Relaxed structures: Rb2As2SSe3

In Rb2As2SSe3, one As atom in 8 (site 1 of 2) was replaced by Ge, Sn or Pb. All runs used one cell of 32 atoms, in which the atoms and the lattice relaxed.

Ge substituting for As (site 1 of 2) in Rb2As2SSe3 (P1), 1 in 8, spin-polarized, relaxed in HSE06:
32
Lattice="-8.0406 -3.0286 6.2705 8.5311 -6.4514 0.1025 1.9836 10.5693 6.1981" pbc="T T T"
Se 3.108 -3.256 1.753
As 5.439 -3.829 2.152
Ge 3.643 -0.863 2.571
Se -1 -1.592 2.803
Se 5.957 -1.414 2.904
S 3.74 1.421 3.774
S 5.508 -4.896 4.039
Rb 0.329 1.379 4.402
Rb 2.203 -5.303 4.463
Rb 7.29 1.502 4.455
Rb -1.374 -2.604 6.153
Rb 3.566 4.121 6.164
Rb 5.352 -2.484 6.307
Se -4.828 -2.721 6.781
Se 0.216 3.914 6.847
Se 6.927 4.061 6.781
Se 1.991 -2.688 7.013
Se -6.611 0.214 7.807
Se 0.26 0.321 7.819
Se -1.561 6.924 7.768
As -4.349 -0.543 8.082
As 2.563 -0.293 8.34
As 0.767 6.416 8.295
As 0.504 2.619 8.799
As 7.152 2.817 8.751
As -6.213 2.49 8.893
Se -3.894 2.142 9.147
Se 2.852 2.332 9.096
S 0.768 5.454 10.24
S 2.551 -1.2 10.316
Rb -2.555 5.02 10.672
Rb 2.226 1.373 12.431

Ge substituting for As (site 1 of 2) in Rb2As2SSe3 (P1), 1 in 8, spin-polarized, relaxed in PBEsol:
32
Lattice="-7.8157 -3.0235 6.0371 8.34 -6.3393 0.2061 2.0069 10.3731 5.9843" pbc="T T T"
Se 3.021 -3.255 1.725
As 5.348 -3.896 2.027
Ge 3.657 -0.841 2.529
As 5.109 -7.522 2.723
Se -0.888 -1.599 2.796
Se 5.96 -1.431 2.901
S 3.745 1.436 3.732
S 5.483 -4.965 3.954
Rb 0.436 1.291 4.249
Rb 2.226 -5.277 4.402
Rb 7.141 1.476 4.35
Rb -1.3 -2.655 6.02
Rb 5.259 -2.483 6.146
Rb 3.534 4.01 6.067
Rb 0.353 -9.156 6.2
Se -4.632 -2.75 6.483
Se 0.224 3.835 6.616
Se 6.839 4.037 6.661
Se 1.963 -2.682 6.788
Se -6.493 0.177 7.539
Se -1.554 6.822 7.489
Se 0.211 0.326 7.594
As -4.2 -0.479 7.81
As 0.771 6.232 7.863
As 2.517 -0.296 7.993
As -6.063 2.539 8.668
As 0.551 2.676 8.677
Se -3.737 2.057 8.892
Se 2.887 2.243 8.946
S 0.899 5.215 9.825
S 2.613 -1.299 9.971
Rb -2.382 4.916 10.304

Ge substituting for As (site 1 of 2) in Rb2As2SSe3 (P1), 1 in 8, spin-polarized, relaxed in r2SCAN:
32
Lattice="-7.8993 -3.2841 6.044 8.2324 -6.346 0.2218 2.2099 10.6686 5.9264" pbc="T T T"
Se 2.961 -3.211 1.829
As 5.31 -3.836 2.133
Ge 3.6 -0.82 2.532
Se -0.901 -1.695 2.598
Se 5.931 -1.374 2.748
S 3.859 1.551 3.711
S -1.151 -5.181 4.02
S 5.462 -4.83 4.051
Rb 0.524 1.221 4.271
Rb 2.216 -5.479 4.385
Rb 7.302 1.511 4.374
Rb -1.491 -2.534 5.929
Rb 3.472 4.336 5.897
Rb 5.095 -2.274 6.096
Se -4.875 -2.973 6.538
Se 0.183 3.845 6.621
Se 6.773 4.152 6.607
Se 1.8 -2.782 6.833
Se -1.389 6.921 7.537
Se -6.492 0.027 7.58
Se 0.266 0.277 7.66
As -4.205 -0.727 7.776
As 0.964 6.365 7.966
As 2.593 -0.357 8.122
As -5.99 2.309 8.577
As 0.615 2.588 8.572
As 7.152 2.932 8.574
Se -3.649 1.945 8.676
Se 2.989 2.29 8.71
S 2.657 -1.188 10.123
Rb -2.199 4.798 10.299
Rb 2.161 1.513 12.024

Sn substituting for As (site 1 of 2) in Rb2As2SSe3 (P1), 1 in 8, spin-polarized, relaxed in HSE06:
32
Lattice="-8.0463 -2.9143 6.3084 8.6519 -6.5831 0.0638 1.8406 10.5987 6.2613" pbc="T T T"
Se 3.19 -3.468 1.641
As 5.526 -3.935 2.172
Sn 3.516 -0.93 2.638
Se -0.914 -1.58 2.822
Se 6.007 -1.521 2.972
S 3.686 1.522 3.789
S 5.531 -5.003 4.057
Rb 0.24 1.466 4.414
Rb 2.214 -5.327 4.454
Rb 7.246 1.459 4.456
Rb -1.338 -2.614 6.183
Rb 3.588 4.09 6.242
Rb 5.461 -2.615 6.353
Se -4.826 -2.515 6.747
Se 6.966 3.969 6.837
Se 0.213 3.954 6.93
Se 2.053 -2.661 7.027
Se 0.249 0.338 7.818
Se -6.676 0.372 7.835
Se -1.616 6.952 7.797
As -4.405 -0.36 8.112
As 2.539 -0.324 8.333
As 0.688 6.401 8.376
As 7.215 2.696 8.787
As 0.501 2.613 8.864
As -6.317 2.641 8.965
Se 2.839 2.347 9.165
Se -4.006 2.295 9.259
S 2.509 -1.23 10.312
S 0.629 5.464 10.332
Rb -2.717 5.207 10.731
Rb 2.231 1.347 12.475

Sn substituting for As (site 1 of 2) in Rb2As2SSe3 (P1), 1 in 8, spin-polarized, relaxed in PBEsol:
32
Lattice="-7.7956 -2.9236 6.0523 8.4355 -6.4451 0.1992 1.9038 10.39 6.0526" pbc="T T T"
Se 3.101 -3.474 1.628
As 5.441 -4.022 2.039
As -3.165 -1.195 2.553
Sn 3.55 -0.912 2.608
Se -0.816 -1.587 2.842
Se 6.029 -1.544 2.974
S 3.72 1.545 3.759
S 5.529 -5.083 3.975
Rb 0.391 1.358 4.289
Rb 2.26 -5.285 4.425
Rb 7.125 1.413 4.376
Rb -1.235 -2.678 6.07
Rb 3.559 3.983 6.142
Rb 0.501 -9.195 6.211
Rb 5.371 -2.598 6.202
Se -4.594 -2.574 6.427
Se 0.237 3.87 6.685
Se 2.05 -2.642 6.773
Se 6.882 3.939 6.759
Se -1.56 6.845 7.525
Se -6.54 0.298 7.564
Se 0.209 0.346 7.621
As -4.23 -0.305 7.829
As 2.522 -0.256 8.016
As 0.749 6.243 7.952
As -6.152 2.683 8.675
As 0.528 2.692 8.744
Se -3.834 2.187 8.971
Se 2.86 2.26 9.034
S 0.826 5.216 9.914
S 2.619 -1.287 9.983
Rb -2.475 5.062 10.363

Sn substituting for As (site 1 of 2) in Rb2As2SSe3 (P1), 1 in 8, spin-polarized, relaxed in r2SCAN:
32
Lattice="-7.8728 -3.2266 6.0507 8.3116 -6.4434 0.2554 2.1455 10.6846 5.9601" pbc="T T T"
Se 3.021 -3.434 1.762
As 5.388 -3.932 2.18
Se -0.846 -1.688 2.631
Sn 3.471 -0.866 2.628
Se 5.981 -1.48 2.839
S 3.854 1.642 3.718
S -1.108 -5.191 4.055
S 5.493 -4.93 4.102
Rb 0.475 1.302 4.312
Rb 2.254 -5.549 4.427
Rb 7.315 1.437 4.413
Rb -1.431 -2.561 5.979
Rb 3.524 4.331 5.986
Rb 5.21 -2.385 6.193
Se -4.849 -2.839 6.467
Se 0.219 3.856 6.683
Se 6.835 4.045 6.676
Se 1.877 -2.799 6.86
Se -6.501 0.115 7.594
Se -1.371 6.921 7.554
Se 0.293 0.265 7.686
As -4.2 -0.596 7.772
As 0.975 6.371 8.034
As 2.624 -0.378 8.133
As -1.096 9.278 8.39
As -6.041 2.402 8.596
As 0.637 2.568 8.621
Se -3.7 2.022 8.747
Se 3.006 2.274 8.767
S 2.697 -1.221 10.131
Rb -2.239 4.898 10.331
Rb 2.22 1.463 12.084

Pb substituting for As (site 1 of 2) in Rb2As2SSe3 (P1), 1 in 8, spin-polarized, relaxed in HSE06:
32
Lattice="-8.2399 -2.7887 6.4477 8.7134 -6.6024 -0.2772 1.697 10.7517 6.4601" pbc="T T T"
Se 2.965 -3.619 1.288
As 5.144 -4.143 2.05
Se 6.042 -1.869 2.61
As -2.907 -1.279 2.63
Pb 3.284 -1.101 2.818
Se -0.582 -1.368 2.923
S 3.591 1.653 3.911
S 5.144 -5.121 3.974
Rb 1.827 -5.084 4.246
Rb 7.01 1.843 4.156
Rb -0.03 1.83 4.255
Rb -1.554 -2.587 6.125
Rb 5.331 -2.536 6.109
Rb 3.571 4.187 6.186
Se 1.875 -2.45 6.991
Se -4.966 -2.353 6.978
Se 7.098 4.331 6.956
Se 0.051 4.21 7.112
Se 0.134 0.623 7.649
Se -1.64 7.324 7.827
Se -6.72 0.619 7.917
As -4.523 -0.318 8.309
As 2.302 -0.294 8.301
As 0.46 6.302 8.503
As 0.486 2.724 8.976
Se 2.802 2.654 9.181
As -6.353 2.751 9.195
Se -4.039 2.691 9.413
S 2.056 -1.057 10.314
S 0.115 5.521 10.494
Rb -3.22 5.725 10.865
Rb 2.12 1.548 12.444

Pb substituting for As (site 1 of 2) in Rb2As2SSe3 (P1), 1 in 8, spin-polarized, relaxed in PBEsol:
32
Lattice="-7.8534 -2.7328 6.1702 8.517 -6.5505 -0.0294 1.6904 10.4774 6.2491" pbc="T T T"
Se 2.863 -3.662 1.422
As 5.111 -4.124 2.035
As -2.955 -1.155 2.624
Se 5.894 -1.831 2.76
Pb 3.158 -1.038 2.813
Se -0.608 -1.462 2.912
S 5.309 -5.202 3.939
S 3.676 1.607 3.874
Rb 7.022 1.367 4.178
Rb 0.2 1.629 4.277
Rb 2.055 -5.148 4.376
Rb -1.308 -2.629 6.085
Rb 5.342 -2.609 6.124
Rb 3.546 3.959 6.12
Se -4.633 -2.335 6.637
Se 2.015 -2.468 6.769
Se 6.941 4.039 6.834
Se 0.173 4.093 6.78
Se 0.118 0.509 7.579
Se -1.626 7.077 7.592
Se -6.498 0.541 7.691
As -4.214 -0.199 8.012
As 2.415 -0.149 8.076
As 0.619 6.313 8.137
As -6.136 2.838 8.845
As 0.412 2.783 8.793
Se 2.739 2.449 9.092
Se -3.813 2.519 9.123
S 2.41 -1.132 10.047
S 0.465 5.329 10.102
Rb -2.813 5.456 10.582
Rb 2.331 1.313 12.29

Pb substituting for As (site 1 of 2) in Rb2As2SSe3 (P1), 1 in 8, spin-polarized, relaxed in r2SCAN:
32
Lattice="-8.2259 -2.7859 6.4237 8.5693 -6.5506 -0.422 1.6778 10.8213 6.45" pbc="T T T"
Se 2.881 -3.562 1.123
As 5.042 -4.11 1.962
Se 5.99 -1.836 2.496
As -2.852 -1.32 2.634
Pb 3.181 -1.146 2.758
Se -0.516 -1.344 2.894
S 4.988 -5.052 3.908
S 3.45 1.624 3.909
Rb 6.793 2.218 3.989
Rb 1.695 -4.932 4.065
Rb -0.099 1.963 4.152
Rb 5.151 -2.307 5.932
Rb -1.661 -2.487 6.059
Rb 3.402 4.32 6.079
Se 6.892 4.425 6.84
Se -5.046 -2.386 6.906
Se 1.739 -2.42 6.874
Se -0.031 4.254 7.056
Se 0.118 0.694 7.455
Se -1.652 7.396 7.747
Se -6.68 0.64 7.801
As 2.21 -0.315 8.235
As -4.542 -0.396 8.272
As 0.403 6.31 8.493
As 0.511 2.733 8.872
Se 2.829 2.744 9.055
As -6.234 2.697 9.173
Se -3.912 2.719 9.334
S 1.847 -1.008 10.251
S 0.005 5.57 10.491
Rb -3.305 5.917 10.738
Rb 1.892 1.764 12.26
